Relaxed structures: Sr2NiWO6

In Sr2NiWO6, every Sr atom was replaced by Ca or Ba. Each began in the structure of Sr2NiWO6, and the atoms and the lattice relaxed within its symmetry.

Ba2NiWO6 (Fm-3m), spin-polarized, relaxed in PBEsol (VASP):
{"group": "Fm-3m", "cell": {"a": 8.038}, "sites": [["Ba", "8c", 0.25, 0.25, 0.25], ["Ni", "4a", 0, 0, 0], ["O", "24e", 0, 0, 0.2591], ["W", "4b", 0, 0, 0.5]]}

Ca2NiWO6 (Fm-3m), held on the lattice of Sr2NiWO6, spin-polarized, relaxed in PBEsol (VASP):
{"group": "Fm-3m", "cell": {"a": 7.845}, "sites": [["Ca", "8c", 0.25, 0.25, 0.25], ["Ni", "4a", 0, 0, 0], ["O", "24e", 0, 0, 0.2551], ["W", "4b", 0, 0, 0.5]]}
